Relaxed structures: CaMgP2Se6

In CaMgP2Se6, a fraction x of the Se atoms was replaced by Te. Every composition used one cell of 10 atoms with 6 of these sites, and the atoms and the lattice relaxed.

CaMgP2Se6 (R3), relaxed in HSE06+D3 (VASP):
{"group": "R3", "cell": {"a": 6.577, "c": 20.853}, "sites": [["Ca", "3a", 0, 0, 0.9984], ["Mg", "3a", 0, 0, 0.3383], ["P", "3a", 0, 0, 0.6149], ["P", "3a", 0, 0, 0.7215], ["Se", "9b", 0.0027, 0.6307, 0.9179], ["Se", "9b", 0.0258, 0.3398, 0.4192]]}

CaMgP2Se6 (R3), relaxed in rev-vdW-DF2 (VASP):
{"group": "R3", "cell": {"a": 6.59, "c": 20.156}, "sites": [["Ca", "3a", 0, 0, 0.0041], ["Mg", "3a", 0, 0, 0.6588], ["P", "3a", 0, 0, 0.2764], ["P", "3a", 0, 0, 0.3883], ["Se", "9b", 0.0065, 0.3497, 0.91], ["Se", "9b", 0.0448, 0.7004, 0.4193]]}

CaMgP2Se6 (R3), relaxed in r2SCAN+D3(BJ) (VASP):
{"group": "R3", "cell": {"a": 6.566, "c": 20.264}, "sites": [["Ca", "3a", 0, 0, 0.002], ["Mg", "3a", 0, 0, 0.6612], ["P", "3a", 0, 0, 0.2769], ["P", "3a", 0, 0, 0.387], ["Se", "9b", 0.0061, 0.3567, 0.9116], ["Se", "9b", 0.0394, 0.7013, 0.4179]]}

CaMgP2TeSe5 (P1), relaxed in rev-vdW-DF2 (VASP):
10
Lattice="3.3087 1.8919 6.7844 -3.3411 1.8598 6.8095 -0.044 -3.9396 6.8505" pbc="T T T"
P -0.032 -0.078 5.683
P -0.062 -0.117 7.947
Se 1.239 -1.849 8.513
Se -2.209 -0.301 8.531
Te 0.875 2.023 8.716
Se -1.017 -2.12 11.826
Se 2.147 0.011 11.794
Se -1.258 1.705 11.796
Mg -0.057 -0.086 13.448
Ca -3.341 -2.08 13.636

CaMgP2TeSe5 (P1), relaxed in r2SCAN+D3(BJ) (VASP):
10
Lattice="3.3055 1.8564 6.8454 -3.318 1.8216 6.862 -0.0362 -3.9575 6.9339" pbc="T T T"
P -0.02 -0.112 5.746
P -0.055 -0.142 7.986
Se 1.179 -1.867 8.571
Se -2.169 -0.275 8.57
Te 0.916 1.943 8.76
Se 2.123 -0.005 11.946
Se -1.249 1.573 11.946
Se -0.934 -2.175 11.99
Ca -3.317 -2.134 13.708
Mg -0.039 -0.148 13.652

CaMgP2Te3Se3 (P1), relaxed in rev-vdW-DF2 (VASP):
10
Lattice="3.3517 1.9615 6.9229 -3.4092 1.9163 6.9642 -0.0681 -4.0882 7.0037" pbc="T T T"
Ca 0.031 -0.018 0.232
P 0.035 -0.086 5.787
P -0.072 -0.123 8.055
Se 1.256 -1.834 8.662
Se -2.204 -0.399 8.677
Te 0.748 2.058 8.884
Te 2.214 -0.15 11.928
Te -1.222 -2.167 11.98
Se -1.21 1.876 12.198
Mg -0.119 -0.065 13.753

CaMgP2Te3Se3 (P1), relaxed in r2SCAN+D3(BJ) (VASP):
10
Lattice="3.3601 1.9216 6.9955 -3.3841 1.873 7.0222 -0.054 -4.1109 7.1004" pbc="T T T"
Ca 0.028 -0.018 0.171
P 0.054 -0.127 5.868
P -0.06 -0.152 8.114
Se 1.214 -1.848 8.732
Se -2.161 -0.388 8.734
Te 0.787 1.983 8.936
Te 2.194 -0.174 12.105
Te -1.108 -2.227 12.151
Se -1.197 1.725 12.356
Mg -0.087 -0.14 13.97

CaMgP2Te5Se (P1), relaxed in rev-vdW-DF2 (VASP):
10
Lattice="3.4239 2.0627 7.0122 -3.582 2.078 7.0857 -0.0659 -4.0677 7.0279" pbc="T T T"
Ca 0.033 -0.065 0.259
P -0.1 0.034 5.885
P -0.152 0.024 8.158
Se -2.302 -0.3 8.733
Te 1.381 -1.804 8.88
Te 0.743 2.2 8.955
Te -1.373 -2.011 12.144
Te 2.251 0.004 12.132
Te -1.342 2.153 12.17
Mg -0.107 0.081 13.852

CaMgP2Te5Se (P1), relaxed in r2SCAN+D3(BJ) (VASP):
10
Lattice="3.4046 2.056 7.093 -3.5822 2.075 7.1762 -0.0723 -4.0591 7.1136" pbc="T T T"
P -0.107 0.031 5.968
Ca -3.548 2.016 7.384
P -0.156 0.024 8.222
Se -2.269 -0.261 8.806
Te 1.322 -1.793 8.961
Te 0.752 2.154 9.018
Te -1.319 -2.002 12.328
Te 2.173 0.052 12.321
Te -1.378 2.083 12.358
Mg -0.131 0.08 14.091

CaMgP2Te6 (R3), relaxed in rev-vdW-DF2 (VASP):
{"group": "R3", "cell": {"a": 7.146, "c": 21.138}, "sites": [["Ca", "3a", 0, 0, 0.0077], ["Mg", "3a", 0, 0, 0.6524], ["P", "3a", 0, 0, 0.2805], ["P", "3a", 0, 0, 0.3884], ["Te", "9b", 0.009, 0.3365, 0.9079], ["Te", "9b", 0.0582, 0.6977, 0.4209]]}

CaMgP2Te6 (R3), relaxed in r2SCAN+D3(BJ) (VASP):
{"group": "R3", "cell": {"a": 7.126, "c": 21.426}, "sites": [["Ca", "3a", 0, 0, 0.0058], ["Mg", "3a", 0, 0, 0.6559], ["P", "3a", 0, 0, 0.2806], ["P", "3a", 0, 0, 0.386], ["Te", "9b", 0.0028, 0.326, 0.2433], ["Te", "9b", 0.0523, 0.6994, 0.4192]]}
